Nb3Ni (Pm-3n)

Nb3Ni was built from V3Ni (Pm-3n) by replacing V by Nb.

The geometry is from r2SCAN (500 eV cutoff) under symmetry constraints. Values from the hybrid HSE06, PBEsol and the machine-learned potential SevenNet-0 follow a separate relaxation.

Computing times, on virtual CPUs of a shared AMD EPYC server
Method | k-points | One run
r2SCAN | 8×8×8 | 58 s on 1 CPU
PBEsol | 8×8×8 | 29 s on 1 CPU
r2SCAN+rVV10 | 8×8×8 | 30 s on 1 CPU
HSE06 | 7×7×7 | 73 s on 8 CPUs
SevenNet-0 | n/a | under 1 s on 1 CPU
PBEsol+DMFT (w2dynamics) | 12×12×12 | not given
One run is the wall time to compute the 8-atom cell from scratch, at fixed geometry with those k-points, plus any analysis of its bands, orbitals and charges, which differs between methods. DMFT's k-points and times are for primitive cells, which can have fewer atoms, and one run covers its bands and all the iterations of its loop.

The properties listed below are for a state with no moment on Ni. HSE06 tends to make a metal's bands too wide and its moments too large, so a GGA is often nearer to measurement. The density of states is a broadened average over interpolated bands, and can be 20% or more from the value at the Fermi level itself.

Cubic, Pm-3n (No. 223), with a = 5.070 Å
Nb 6c (0, 1/2, 1/4)
Ni 2a (0, 0, 0)

Formation energy (eV/atom): r2SCAN gives −0.071, HSE06 gives −0.032, PBEsol gives −0.076, SevenNet-0 gives −0.033
Volume per atom (Å³): r2SCAN gives 16.29, HSE06 gives 16.13, PBEsol gives 15.92, SevenNet-0 gives 16.64
Bulk modulus (GPa): r2SCAN gives 191, PBEsol gives 198, SevenNet-0 gives 181
Density of states within 0.4 eV of E_F (states/eV per atom): r2SCAN gives 1.08, HSE06 gives 0.86, PBEsol gives 1.13
Shear modulus (GPa): r2SCAN gives 84, PBEsol gives 85, SevenNet-0 gives 41
Debye temperature from elasticity (K): r2SCAN gives 411, PBEsol gives 411, SevenNet-0 gives 291

It has no band gap in r2SCAN, and the states at the Fermi level are mainly Nb d. It has none in HSE06 either. Dynamical mean-field theory (PBEsol+DMFT in w2dynamics; U = 3 eV and J = 0.48 eV on Nb d; U = 8.5 eV and J = 0.93 eV on Ni d) describes the paramagnet at 600 K. Such results depend on U and J. The paramagnet is a Fermi liquid. It has a mass enhancement of 1.2 and no large unscreened d moment.

At 0 K, PBEsol finds no imaginary vibration at the zone centre.